Hf2ZrTi2N5 (I4/mmm)

The starting structure is that of HfN (Fm-3m), with 2/5 of the Hf replaced by Ti and 1/5 of the Hf replaced by Zr in one ordered arrangement.

How was it computed?
We optimised the atoms and lattice with plane-wave PBEsol in Quantum ESPRESSO, keeping the symmetry. For comparison we relaxed it with the machine-learned potential PET-MAD-S 1.6.

Computing times, on virtual CPUs of a shared server
Method | k-points | One run
PBEsol (Quantum ESPRESSO) | 9×9×9 | 6.6 min on 8 CPUs
PET-MAD-S 1.6 | n/a | under 1 s on 1 CPU
One run is the wall time to compute the 10-atom cell from scratch, at fixed geometry with those k-points, plus any analysis of its bands, orbitals and charges, which differs between methods.

The density of states is a broadened average over interpolated bands, and can be 20% or more from the value at the Fermi level itself.

Where are the atoms?
The crystal is tetragonal (I4/mmm). Its primitive cell in POSCAR format:
Hf2ZrTi2N5
1.0
0 -3.1229 0
-3.1229 0 0
1.5614 -1.5614 -11.0332
N Ti Zr Hf
5 2 1 2
Direct
0.9002 0.0998 0.1996
0.3013 0.6987 0.3975
0.6987 0.3013 0.6025
0.0998 0.9002 0.8004
0.5 0.5 0
0.4009 0.5991 0.1982
0.5991 0.4009 0.8018
0 0 0
0.8034 0.1966 0.3932
0.1966 0.8034 0.6068

What is known of its stability?
At 0 K, PET-MAD-S 1.6 finds no imaginary vibration in a supercell of 40 atoms.

What does the calculation predict?
Property | Method and value
Formation energy (eV/atom) | PBEsol gives −1.918, PET-MAD-S 1.6 gives −1.923
Volume per atom (Å³) | PBEsol gives 10.76, PET-MAD-S 1.6 gives 11.05
Bulk modulus (GPa) | PET-MAD-S 1.6 gives 228
Density of states at E_F (states/eV per atom) | PBEsol gives 0.39

It has no band gap in PBEsol, and the states at the Fermi level are mainly Ti d and Hf d.